Relaxed structures: BaTe

A uniaxial stress strained BaTe along [110]. Positive strain is tensile. The atoms and the rest of the lattice relaxed, so that the only stress is the imposed one.

BaTe (Fm-3m), relaxed in rSCAN (GPAW):
{"group": "Fm-3m", "cell": {"a": 7.076}, "sites": [["Ba", "4a", 0, 0, 0], ["Te", "4b", 0, 0, 0.5]]}

BaTe (Fm-3m), -1.5% uniaxial strain along [110], relaxed in PBEsol (Quantum ESPRESSO):
{"group": "Immm", "cell": {"a": 4.84, "b": 4.958, "c": 6.953}, "sites": [["Ba", "2a", 0, 0, 0], ["Te", "2c", 0, 0, 0.5]]}

BaTe (Fm-3m), -1.5% uniaxial strain along [110], relaxed in PBE+D3(BJ) (VASP):
{"group": "Immm", "cell": {"a": 4.853, "b": 4.972, "c": 6.972}, "sites": [["Ba", "2a", 0, 0, 0], ["Te", "2c", 0, 0, 0.5]]}

BaTe (Fm-3m), -1.5% uniaxial strain along [110], relaxed in rSCAN (GPAW):
{"group": "Immm", "cell": {"a": 4.928, "b": 5.044, "c": 7.082}, "sites": [["Ba", "2a", 0, 0, 0], ["Te", "2c", 0, 0, 0.5]]}

BaTe (Fm-3m), -1.5% uniaxial strain along [110], relaxed in LDA (SIESTA):
{"group": "Immm", "cell": {"a": 4.786, "b": 4.905, "c": 6.875}, "sites": [["Ba", "2a", 0, 0, 0], ["Te", "2c", 0, 0, 0.5]]}

BaTe (Fm-3m), -0.75% uniaxial strain along [110], relaxed in PBEsol (Quantum ESPRESSO):
{"group": "Immm", "cell": {"a": 4.877, "b": 4.935, "c": 6.951}, "sites": [["Ba", "2a", 0, 0, 0], ["Te", "2c", 0, 0, 0.5]]}

BaTe (Fm-3m), -0.75% uniaxial strain along [110], relaxed in PBE+D3(BJ) (VASP):
{"group": "Immm", "cell": {"a": 4.89, "b": 4.949, "c": 6.97}, "sites": [["Ba", "2a", 0, 0, 0], ["Te", "2c", 0, 0, 0.5]]}

BaTe (Fm-3m), -0.75% uniaxial strain along [110], relaxed in rSCAN (GPAW):
{"group": "Immm", "cell": {"a": 4.966, "b": 5.024, "c": 7.079}, "sites": [["Ba", "2a", 0, 0, 0], ["Te", "2c", 0, 0, 0.5]]}

BaTe (Fm-3m), -0.75% uniaxial strain along [110], relaxed in LDA (SIESTA):
{"group": "Immm", "cell": {"a": 4.822, "b": 4.882, "c": 6.873}, "sites": [["Ba", "2a", 0, 0, 0], ["Te", "2c", 0, 0, 0.5]]}

BaTe (Fm-3m), +0.75% uniaxial strain along [110], relaxed in PBEsol (Quantum ESPRESSO):
{"group": "Immm", "cell": {"a": 4.892, "b": 4.95, "c": 6.946}, "sites": [["Ba", "2a", 0, 0, 0], ["Te", "2c", 0, 0, 0.5]]}

BaTe (Fm-3m), +0.75% uniaxial strain along [110], relaxed in PBE+D3(BJ) (VASP):
{"group": "Immm", "cell": {"a": 4.905, "b": 4.964, "c": 6.966}, "sites": [["Ba", "2a", 0, 0, 0], ["Te", "2c", 0, 0, 0.5]]}

BaTe (Fm-3m), +0.75% uniaxial strain along [110], relaxed in rSCAN (GPAW):
{"group": "Immm", "cell": {"a": 4.984, "b": 5.041, "c": 7.073}, "sites": [["Ba", "2a", 0, 0, 0], ["Te", "2c", 0, 0, 0.5]]}

BaTe (Fm-3m), +0.75% uniaxial strain along [110], relaxed in LDA (SIESTA):
{"group": "Immm", "cell": {"a": 4.836, "b": 4.895, "c": 6.869}, "sites": [["Ba", "2a", 0, 0, 0], ["Te", "2c", 0, 0, 0.5]]}

BaTe (Fm-3m), +1.5% uniaxial strain along [110], relaxed in PBEsol (Quantum ESPRESSO):
{"group": "Immm", "cell": {"a": 4.871, "b": 4.987, "c": 6.943}, "sites": [["Ba", "2a", 0, 0, 0], ["Te", "2c", 0, 0, 0.5]]}

BaTe (Fm-3m), +1.5% uniaxial strain along [110], relaxed in PBE+D3(BJ) (VASP):
{"group": "Immm", "cell": {"a": 4.883, "b": 5.001, "c": 6.963}, "sites": [["Ba", "2a", 0, 0, 0], ["Te", "2c", 0, 0, 0.5]]}

BaTe (Fm-3m), +1.5% uniaxial strain along [110], relaxed in rSCAN (GPAW):
{"group": "Immm", "cell": {"a": 4.965, "b": 5.078, "c": 7.069}, "sites": [["Ba", "2a", 0, 0, 0], ["Te", "2c", 0, 0, 0.5]]}

BaTe (Fm-3m), +1.5% uniaxial strain along [110], relaxed in LDA (SIESTA):
{"group": "Immm", "cell": {"a": 4.814, "b": 4.932, "c": 6.867}, "sites": [["Ba", "2a", 0, 0, 0], ["Te", "2c", 0, 0, 0.5]]}

BaTe (Fm-3m), +1.5% uniaxial strain along [110], other dimensions held, relaxed in PBEsol (Quantum ESPRESSO):
{"group": "Immm", "cell": {"a": 4.914, "b": 4.987, "c": 6.949}, "sites": [["Ba", "2a", 0, 0, 0], ["Te", "2c", 0, 0, 0.5]]}

BaTe (Fm-3m), +1.5% uniaxial strain along [110], other dimensions held, relaxed in PBE+D3(BJ) (VASP):
{"group": "Immm", "cell": {"a": 4.927, "b": 5.001, "c": 6.968}, "sites": [["Ba", "2a", 0, 0, 0], ["Te", "2c", 0, 0, 0.5]]}

BaTe (Fm-3m), +1.5% uniaxial strain along [110], other dimensions held, relaxed in rSCAN (GPAW):
{"group": "Immm", "cell": {"a": 5.003, "b": 5.078, "c": 7.076}, "sites": [["Ba", "2a", 0, 0, 0], ["Te", "2c", 0, 0, 0.5]]}

BaTe (Fm-3m), +1.5% uniaxial strain along [110], other dimensions held, relaxed in LDA (SIESTA):
{"group": "Immm", "cell": {"a": 4.859, "b": 4.932, "c": 6.871}, "sites": [["Ba", "2a", 0, 0, 0], ["Te", "2c", 0, 0, 0.5]]}
